Relaxed structures: RbBe2F5

The amount of Cs in RbBe2F5 was varied, by putting it in place of one Rb atom in cells of 64 and 32 atoms. In each cell the atoms and the lattice relaxed.

RbBe2F5 (C2), relaxed in r2SCAN+D3(BJ):
{"group": "C2", "cell": {"a": 8.178, "b": 4.403, "c": 6.083, "beta": 95.51}, "sites": [["Be", "4c", 0.1658, 0.5458, 0.5884], ["F", "2b", 0, 0.7061, 0.5], ["F", "4c", 0.1625, 0.4297, 0.8173], ["F", "4c", 0.1964, 0.2931, 0.4166], ["Rb", "2a", 0, 0.9494, 0]]}

Cs substituting for Rb in RbBe2F5 (C2), 12.5% Cs, relaxed in HSE06:
64
Lattice="0.0257 -7.9173 -6.3249 0.1096 8.5859 -6.4216 9.141 -0.3806 6.4686" pbc="T T T"
Be 2.165 -0.764 -10.122
F 1.081 -1.883 -9.93
F 1.537 0.562 -9.552
F 3.384 -1.099 -9.206
F 1.098 3.012 -9.184
Be 2.166 1.881 -8.97
F 0.214 -2.316 -7.558
F 0.371 5.977 -7.643
F 2.501 1.771 -7.521
Rb 0.132 0.377 -6.359
Rb 2.481 4.516 -6.38
Rb 2.393 -3.735 -6.332
Rb 4.729 0.412 -6.333
F 0.175 -5.133 -5.152
F 2.535 -0.982 -5.178
F 0.33 3.076 -5.161
F 2.505 7.261 -5.239
F 4.705 -5.209 -5.13
F 7.11 -0.962 -5.116
F 4.848 3.11 -5.134
Be 4.379 -5.274 -3.677
Be 2.138 -1.102 -3.746
Be 6.716 -1.118 -3.686
Be 4.452 3.01 -3.698
Be 9.046 2.981 -3.665
F 1.024 -2.204 -3.62
F 5.621 -2.238 -3.537
F 3.344 1.913 -3.528
F 7.934 1.886 -3.477
F 5.68 6.008 -3.503
F 3.298 -6.381 -3.439
F 1.514 0.228 -3.179
F 3.822 4.351 -3.165
F 3.78 -3.918 -3.145
F 8.406 -3.948 -3.093
F 6.076 0.205 -3.131
F 8.448 4.333 -3.122
F 5.615 -5.594 -2.769
F 3.319 -1.476 -2.792
F 7.91 -1.495 -2.748
F 1.039 2.664 -2.747
F 5.637 2.652 -2.735
Be 4.413 -2.585 -2.599
Be 6.718 1.521 -2.563
Be 2.14 1.551 -2.598
Be 4.424 5.7 -2.62
Be 6.696 -6.708 -2.538
Be 9.006 -2.601 -2.537
F 4.778 -2.689 -1.155
F 2.505 1.427 -1.159
F 4.719 5.632 -1.162
F 7.036 -6.792 -1.087
F 7.081 1.361 -1.126
Rb 4.661 0.011 0.042
Rb 0.065 0.092 -0.027
Cs 7.023 4.158 0.041
Rb 6.953 -4.093 0.089
F 7.038 -1.394 1.267
Be 6.668 -1.475 2.71
Be 9.023 2.622 2.727
F 7.9 1.531 2.874
F 6.05 -0.13 3.242
F 7.875 -1.809 3.649
Be 8.984 -2.912 3.818

Cs substituting for Rb in RbBe2F5 (C2), 12.5% Cs, relaxed in PBEsol:
64
Lattice="0.0248 -7.8333 -6.1981 0.1084 8.5251 -6.3305 9.0592 -0.3917 6.3587" pbc="T T T"
Be 2.145 -0.73 -9.959
F 1.092 -1.886 -9.768
F 1.469 0.579 -9.39
F 3.374 -1.024 -9.034
F 1.109 3.048 -9.019
Be 2.146 1.882 -8.807
F 0.378 5.935 -7.486
F 0.217 -2.287 -7.384
F 2.482 1.764 -7.353
Rb 2.465 4.491 -6.28
Rb 2.375 -3.688 -6.214
Rb 0.138 0.387 -6.247
Rb 4.692 0.425 -6.224
F 2.487 7.217 -5.207
F 0.179 -5.067 -5.09
F 4.665 -5.145 -5.074
F 2.518 -0.952 -5.125
F 7.052 -0.931 -5.067
F 0.339 3.068 -5.118
F 4.812 3.105 -5.089
Be 2.117 -1.082 -3.691
Be 4.409 2.995 -3.651
Be 4.339 -5.219 -3.616
F 1.029 -2.218 -3.571
Be 6.654 -1.098 -3.634
Be 8.963 2.965 -3.618
F 5.586 -2.251 -3.487
F 3.33 1.86 -3.488
F 5.65 5.916 -3.464
F 3.289 -6.362 -3.375
F 7.88 1.836 -3.435
F 3.694 -3.879 -3.084
F 1.447 0.233 -3.125
F 5.971 0.21 -3.078
F 3.736 4.322 -3.119
F 8.318 4.303 -3.076
F 8.277 -3.906 -3.032
F 5.585 -5.492 -2.699
F 3.305 -1.413 -2.723
F 7.856 -1.434 -2.682
F 1.045 2.688 -2.687
F 5.602 2.676 -2.677
Be 4.383 5.656 -2.573
Be 6.635 -6.644 -2.471
Be 4.369 -2.559 -2.538
Be 8.923 -2.574 -2.477
Be 2.118 1.541 -2.545
Be 6.655 1.512 -2.508
F 4.742 -2.672 -1.092
F 7.022 1.341 -1.067
F 2.489 1.408 -1.103
F 4.678 5.579 -1.109
F 6.979 -6.734 -1.017
Rb 4.625 0.009 0.041
Rb 0.072 0.093 -0.031
Cs 6.963 4.122 0.031
Rb 6.898 -4.057 0.097
F 6.983 -1.381 1.213
Be 6.608 -1.468 2.66
Be 8.941 2.596 2.663
F 7.849 1.467 2.803
F 5.943 -0.136 3.187
F 7.825 -1.757 3.61
Be 8.902 -2.897 3.772

Cs substituting for Rb in RbBe2F5 (C2), 12.5% Cs, relaxed in r2SCAN:
64
Lattice="0.0243 -7.7943 -6.1258 0.108 8.516 -6.2989 9.011 -0.4065 6.3063" pbc="T T T"
Be 2.122 -0.704 -9.872
F 1.078 -1.864 -9.692
F 1.442 0.602 -9.312
F 3.351 -0.985 -8.949
F 1.095 3.071 -8.94
Be 2.124 1.901 -8.738
F 0.404 5.942 -7.453
F 0.222 -2.256 -7.315
F 2.469 1.78 -7.293
Rb 2.379 -3.661 -6.152
Rb 0.157 0.4 -6.185
Rb 4.691 0.45 -6.176
Rb 2.48 4.493 -6.238
F 2.474 7.207 -5.184
F 2.522 -0.933 -5.08
F 0.365 3.066 -5.067
F 4.636 -5.125 -5.024
F 0.184 -5.045 -5.035
F 7.02 -0.902 -5.02
F 4.8 3.113 -5.047
Be 2.102 -1.069 -3.658
Be 4.305 -5.199 -3.574
F 1.019 -2.205 -3.564
Be 6.608 -1.082 -3.599
Be 4.379 2.997 -3.62
Be 8.907 2.964 -3.594
F 5.549 -2.241 -3.471
F 3.305 1.86 -3.476
F 7.828 1.834 -3.419
F 5.619 5.899 -3.45
F 3.266 -6.347 -3.336
F 3.655 -3.86 -3.052
F 1.425 0.241 -3.099
F 5.914 0.218 -3.053
F 3.697 4.319 -3.1
F 8.262 4.303 -3.067
F 8.22 -3.89 -2.99
F 5.553 -5.459 -2.663
F 3.281 -1.398 -2.684
F 7.804 -1.417 -2.647
F 1.034 2.69 -2.643
F 5.565 2.681 -2.642
Be 4.349 5.65 -2.565
Be 8.867 -2.558 -2.45
Be 4.34 -2.545 -2.518
Be 2.104 1.543 -2.526
Be 6.609 1.511 -2.492
Be 6.594 -6.614 -2.441
F 4.73 -2.665 -1.083
F 6.99 1.327 -1.063
F 2.493 1.403 -1.096
F 4.649 5.574 -1.108
F 6.949 -6.705 -0.996
Rb 4.624 -0.002 0.044
Rb 0.092 0.094 -0.04
Cs 6.949 4.11 0.021
Rb 6.887 -4.045 0.107
F 6.953 -1.386 1.212
Be 6.567 -1.473 2.649
Be 8.894 2.576 2.646
F 7.807 1.444 2.761
F 5.895 -0.143 3.16
F 7.783 -1.75 3.598
Be 8.856 -2.893 3.736

Cs substituting for Rb in RbBe2F5 (C2), 12.5% Cs, relaxed in r2SCAN+D3(BJ):
64
Lattice="0.0225 -7.7668 -5.9448 0.1084 8.6245 -6.2881 8.7889 -0.4733 6.2081" pbc="T T T"
Be 2.037 -0.604 -9.697
F 0.957 -1.741 -9.618
F 1.333 0.705 -9.17
F 3.173 -0.917 -8.674
F 0.973 3.153 -8.73
Be 2.039 2.006 -8.629
F 0.506 6.043 -7.457
F 0.318 -2.153 -7.179
F 2.5 1.881 -7.22
Rb 2.517 4.582 -6.185
Rb 0.241 0.481 -6.071
Rb 4.668 0.533 -6.085
Rb 2.413 -3.613 -6.014
F 2.506 7.283 -5.151
F 2.578 -0.884 -4.96
F 0.465 3.141 -4.956
F 4.777 3.189 -4.968
F 0.28 -5.052 -4.893
F 6.94 -0.857 -4.903
F 0.911 -2.135 -3.614
Be 2.035 -1.036 -3.588
Be 8.661 3.011 -3.581
Be 4.243 3.059 -3.586
F 5.396 5.998 -3.568
Be 4.171 -5.192 -3.467
F 5.32 -2.185 -3.5
Be 6.41 -1.05 -3.527
F 7.539 1.918 -3.493
F 3.135 1.95 -3.547
F 3.091 -6.317 -3.339
F 1.34 0.275 -3.053
F 3.544 4.38 -3.085
F 8.008 4.369 -3.112
F 3.501 -3.852 -2.976
F 5.699 0.253 -3.008
F 7.963 -3.885 -2.856
Be 4.217 5.713 -2.579
F 5.327 -5.488 -2.454
Be 4.203 -2.537 -2.46
F 3.108 -1.418 -2.522
F 7.512 -1.429 -2.484
Be 2.037 1.579 -2.504
Be 6.412 1.55 -2.474
F 0.923 2.689 -2.5
F 5.335 2.695 -2.523
Be 8.62 -2.533 -2.373
Be 6.407 -6.617 -2.335
F 4.641 5.624 -1.159
F 4.707 -2.673 -1.067
F 2.549 1.423 -1.12
F 6.911 1.352 -1.087
F 6.869 -6.721 -0.925
Rb 0.177 0.081 -0.058
Rb 4.602 -0.016 0.048
Cs 6.896 4.131 -0.023
Rb 6.814 -4.065 0.148
F 4.603 2.661 1.067
F 6.873 -1.409 1.223
Be 6.382 -1.508 2.623
F 7.543 1.454 2.6
Be 8.66 2.562 2.609
F 5.694 -0.176 3.109
Be 8.621 -2.943 3.671
F 7.515 -1.823 3.657

Cs substituting for Rb in RbBe2F5 (C2), 25% Cs, relaxed in HSE06:
32
Lattice="-4.5767 0.3264 -6.4839 4.713 0.2797 -6.3877 -0.0415 -8.235 0.0093" pbc="T T T"
F 0.094 -4.876 -11.664
Be -0.149 -4.933 -10.192
F 1.127 -1.908 -10.079
F -1.204 -6.047 -9.873
F 1.557 -7.708 -9.615
F -0.714 -3.574 -9.634
F 1.142 -5.234 -9.358
F -1.171 -1.116 -9.347
Be -2.482 -6.414 -9.055
Be 2.185 -6.372 -9.073
Be -0.079 -2.223 -9.129
F 0.305 -2.285 -7.688
F -2.205 -6.59 -7.6
F 2.475 -6.453 -7.611
Cs -2.235 -3.735 -6.462
Rb 0.085 -7.865 -6.433
Rb 4.65 -7.888 -6.386
Rb 2.411 -3.759 -6.414
F -2.2 -0.881 -5.323
F 0.265 -5.211 -5.183
F 2.477 -1.065 -5.215
Be -2.509 -1.054 -3.874
Be -0.15 -5.269 -3.751
Be 2.157 -1.143 -3.76
F -1.258 -6.365 -3.556
F 1.096 -2.27 -3.497
F -0.782 -3.912 -3.259
F 1.49 -8.036 -3.221
F -1.251 -1.434 -3.03
F 1.033 -5.596 -2.776
Be -0.215 -2.558 -2.689
F -0.003 -2.617 -1.213

Cs substituting for Rb in RbBe2F5 (C2), 25% Cs, relaxed in PBEsol:
32
Lattice="-4.5145 0.3617 -6.3579 4.6486 0.3157 -6.263 -0.0417 -8.1924 0.0565" pbc="T T T"
F 0.155 -4.78 -11.441
Be -0.155 -4.848 -9.978
F 1.09 -1.862 -9.924
F -1.213 -5.983 -9.724
F 1.465 -7.61 -9.383
F -0.774 -3.499 -9.437
F 1.099 -5.129 -9.074
F -1.18 -1.034 -9.101
Be -0.093 -2.162 -8.933
Be -2.458 -6.327 -8.839
Be 2.141 -6.288 -8.846
F 0.336 -2.241 -7.5
F -2.122 -6.509 -7.392
F 2.482 -6.386 -7.391
Rb -4.534 -7.763 -6.309
Rb 0.121 -7.787 -6.26
Cs -2.156 -3.679 -6.312
Rb 2.416 -3.702 -6.265
F -2.116 -0.85 -5.232
F 0.296 -5.142 -5.074
F 2.485 -1.019 -5.138
Be -2.484 -1.028 -3.792
Be 2.114 -1.113 -3.69
Be -0.163 -5.217 -3.65
F -1.264 -6.334 -3.505
F 1.056 -2.262 -3.484
F -0.84 -3.873 -3.16
F 1.398 -7.977 -3.11
F -1.261 -1.385 -2.882
F 0.996 -5.528 -2.634
Be -0.219 -2.53 -2.606
F 0.06 -2.601 -1.137

Cs substituting for Rb in RbBe2F5 (C2), 25% Cs, relaxed in r2SCAN:
32
Lattice="-4.447 0.4102 -6.2918 4.5802 0.3649 -6.1983 -0.0425 -8.2216 0.1178" pbc="T T T"
F 0.231 -4.729 -11.265
F 1.005 -1.754 -9.896
Be -0.173 -4.793 -9.832
F -1.269 -5.901 -9.654
F -0.796 -3.432 -9.336
F 1.397 -7.559 -9.224
F 1.011 -5.098 -8.854
F -1.229 -0.995 -8.926
Be -0.108 -2.095 -8.848
Be -2.444 -6.289 -8.703
Be 2.084 -6.238 -8.708
F 0.412 -2.188 -7.454
F -2.015 -6.488 -7.291
F 2.508 -6.349 -7.283
Rb -4.405 -7.744 -6.181
Rb 2.449 -3.668 -6.169
Cs -2.035 -3.645 -6.216
Rb 0.194 -7.767 -6.133
F 2.512 -0.987 -5.054
F -2.008 -0.802 -5.14
F 0.371 -5.127 -4.926
Be -2.469 -0.997 -3.737
Be 2.058 -1.094 -3.638
F -1.312 -6.303 -3.489
Be -0.179 -5.214 -3.544
F 0.971 -2.223 -3.515
F -0.863 -3.87 -3.07
F 1.331 -7.987 -3.018
F -1.317 -1.396 -2.761
Be -0.237 -2.516 -2.561
F 0.909 -5.566 -2.473
F 0.137 -2.584 -1.121

Cs substituting for Rb in RbBe2F5 (C2), 25% Cs, relaxed in r2SCAN+D3(BJ):
32
Lattice="-4.3738 0.4496 -6.2171 4.5059 0.405 -6.1252 -0.043 -8.2136 0.1689" pbc="T T T"
F 0.283 -4.658 -11.094
F 0.957 -1.686 -9.813
Be -0.182 -4.727 -9.684
F -1.284 -5.834 -9.558
F -0.823 -3.367 -9.212
F 1.329 -7.488 -9.065
F -1.244 -0.941 -8.765
F 0.955 -5.036 -8.654
Be -0.119 -2.036 -8.733
Be -2.416 -6.227 -8.56
Be 2.034 -6.174 -8.56
F 0.449 -2.137 -7.361
F -1.932 -6.431 -7.17
F 2.508 -6.295 -7.155
Rb -4.291 -7.697 -6.055
Cs -1.947 -3.602 -6.115
Rb 2.453 -3.624 -6.07
Rb 0.235 -7.72 -6.008
F -1.926 -0.773 -5.061
F 2.512 -0.954 -4.984
F 0.408 -5.09 -4.82
Be -2.44 -0.972 -3.681
Be 2.008 -1.07 -3.589
F -1.326 -6.27 -3.452
Be -0.19 -5.186 -3.461
F 0.917 -2.197 -3.517
F -0.89 -3.848 -2.997
F 1.263 -7.962 -2.929
F -1.333 -1.376 -2.66
Be -0.245 -2.494 -2.511
F 0.86 -5.547 -2.359
F 0.19 -2.568 -1.092
